Crystal record: CuPdTi2 (Pm)

CuPdTi2 was built from NiTi (P21/m) by replacing 50% of the Ni by Pd in an ordered pattern, then replacing Ni by Cu.

How was it computed?
PBEsol: plane-wave DFT (VASP), gave the structure
MACE-MPA-0: machine-learned potential, relaxed for itself
r2SCAN: meta-GGA DFT (Quantum ESPRESSO), at the PBEsol geometry
rMS-RPBEl: meta-GGA DFT (VASP), at the PBEsol geometry

Computing times, on virtual CPUs of a shared AMD EPYC server
Method | k-points | One run
PBEsol (VASP) | 14×9×8 | not given
r2SCAN (Quantum ESPRESSO) | 14×9×8 | 3.6 min on 16 CPUs
rMS-RPBEl (VASP) | 14×9×8 | not given
MACE-MPA-0 | n/a | under 1 s on 1 CPU
One run is the wall time to compute the 4-atom cell from scratch, at fixed geometry with those k-points, plus any analysis of its bands, orbitals and charges, which differs between methods.

The relaxed crystal lies within 0.1 Å of the higher symmetry Pmm2. In a test of crystals so near a higher symmetry, about one in twenty had stopped over 1 meV per atom short of its minimum. The Fermi velocity is from interpolated bands, which at times puts it 10 to 20% too low. rMS-RPBEl is a regularised meta-GGA “made simple”, meant for molecules on metals. The density of states is a broadened average over interpolated bands, and can be 20% or more from the value at the Fermi level itself.

Where are the atoms?
The crystal is monoclinic (Pm). Its primitive cell in extended XYZ format, in Å:
4
Lattice="-2.6974 0 -0.1553 0 4.4786 0 0.3385 0 -4.7626" pbc="T T T"
Ti -2.426 1.12 -3.465
Ti 0.065 3.359 -1.445
Cu -1.293 1.12 -0.928
Pd -1.064 3.359 -3.998

What does the calculation predict?
Formation energy (eV/atom): PBEsol gives −0.317, MACE-MPA-0 gives −0.298
Volume per atom (Å³): PBEsol gives 14.44, MACE-MPA-0 gives 15.01
Bulk modulus (GPa): MACE-MPA-0 gives 135
Density of states at E_F (states/eV per atom): PBEsol gives 1.06, r2SCAN gives 0.86, rMS-RPBEl gives 0.87
Mean Fermi velocity (10⁵ m/s): PBEsol gives 2.5, r2SCAN gives 2.9, rMS-RPBEl gives 2.9

It has no band gap in PBEsol, and the states at the Fermi level are mainly Ti d.

What is known of its stability?
At 0 K, MACE-MPA-0 finds no imaginary vibration in a supercell of 64 atoms.